Monoclinic Rh3Ru5 from first principles

Rh3Ru5 was modelled from Rh3Co5 (P2/m; itself made from Co by substitution) by replacing Co by Ru.

VASP relaxed the cell in r2SCAN, with PBE PAW potentials (Ru_pv, Rh_pv), a 450 eV cutoff, Gaussian smearing of 0.1 eV. A copy was also relaxed with the machine-learned potential SevenNet-0.

Computing times, on virtual CPUs of a shared Intel Xeon server
Method | k-points | One run
r2SCAN (VASP) | 9×14×5 | not given
SevenNet-0 | n/a | under 1 s on 1 CPU
PBEsol+DMFT (w2dynamics) | 14×8×4 | 18 min on 16 CPUs
One run is the wall time to compute the 8-atom cell from scratch, at fixed geometry with those k-points, plus any analysis of its bands, orbitals and charges, which differs between methods. DMFT's k-points and times are for primitive cells, which can have fewer atoms, and one run covers its bands and all the iterations of its loop.

The density of states is a broadened average over interpolated bands, and can be 20% or more from the value at the Fermi level itself.

Property | Method and value
Formation energy (eV/atom) | r2SCAN gives 0.064, SevenNet-0 gives 0.036
Volume per atom (Å³) | r2SCAN gives 13.64, SevenNet-0 gives 14.04
Bulk modulus (GPa) | SevenNet-0 gives 274
Density of states within 0.4 eV of E_F (states/eV per atom) | r2SCAN gives 1.02

It has no band gap in r2SCAN, and the states at the Fermi level are mainly Ru d and Rh d. Dynamical mean-field theory (PBEsol+DMFT in w2dynamics; U = 4.5 eV and J = 0.67 eV on Rh d; U = 4.7 eV and J = 0.62 eV on Ru d) describes the paramagnet at 600 K. Such results depend on U and J. The paramagnet is a Fermi liquid. It has a mass enhancement of 1.2 and no large unscreened d moment.

At 0 K, SevenNet-0 finds it unstable, with imaginary vibration at the zone centre (down to 84i cm⁻¹). In r2SCAN it is unstable against its elements.

data_Rh3Ru5
_symmetry_space_group_name_H-M 'P2/m'
_symmetry_Int_Tables_number 10
_cell_length_a 4.654
_cell_length_b 2.676
_cell_length_c 8.899
_cell_angle_alpha 90
_cell_angle_beta 100.07
_cell_angle_gamma 90
loop_
_atom_site_label
_atom_site_fract_x
_atom_site_fract_y
_atom_site_fract_z
Ru1 0 0 0
Ru2 0.2509 0.5 0.249
Ru3 0.5 0 0.5
Ru4 0.5 0.5 0
Rh1 0.7474 0 0.2476
Rh2 0 0.5 0.5